MgCu2Si (P63/mmc)

MgCu2Si was derived from MgCu2Sn (P63/mmc; itself made from LiCu2Sn by substitution) by replacing Sn by Si.

Structure relaxed by PBE in the program GPAW. Relaxed separately: the machine-learned potential MACE-MPA-0.

Computing times, on virtual CPUs of a shared server
Method | k-points | One run
PBE (GPAW) | 9×9×5 | 1.8 min on 2 CPUs
SCAN (VASP) | 9×9×5 | not given
MACE-MPA-0 | n/a | under 1 s on 1 CPU
One run is the wall time to compute the 8-atom cell from scratch, at fixed geometry with those k-points, plus any analysis of its bands, orbitals and charges, which differs between methods.

A machine-learned potential finds that this structure, once disturbed, distorts and gains at least 96 meV per atom. The density of states is a broadened average over interpolated bands, and can be 20% or more from the value at the Fermi level itself.

data_MgCu2Si
_symmetry_space_group_name_H-M 'P63/mmc'
_symmetry_Int_Tables_number 194
_cell_length_a 4.336
_cell_length_b 4.336
_cell_length_c 7.117
_cell_angle_alpha 90
_cell_angle_beta 90
_cell_angle_gamma 120
loop_
_atom_site_label
_atom_site_fract_x
_atom_site_fract_y
_atom_site_fract_z
Mg1 0 0 0
Cu1 0.6667 0.3333 0.0825
Si1 0.3333 0.6667 0.25

Method | Formation energy (eV/atom) | Volume per atom (Å³) | Bulk modulus (GPa) | Density of states within 0.4 eV of E_F (states/eV per atom)
PBE | −0.028 | 14.48 | n/a | 0.20
MACE-MPA-0 | −0.041 | 14.36 | 91 | n/a

It has no band gap in PBE.

At 0 K, MACE-MPA-0 finds it unstable, with imaginary vibration at the zone centre (down to 48i cm⁻¹).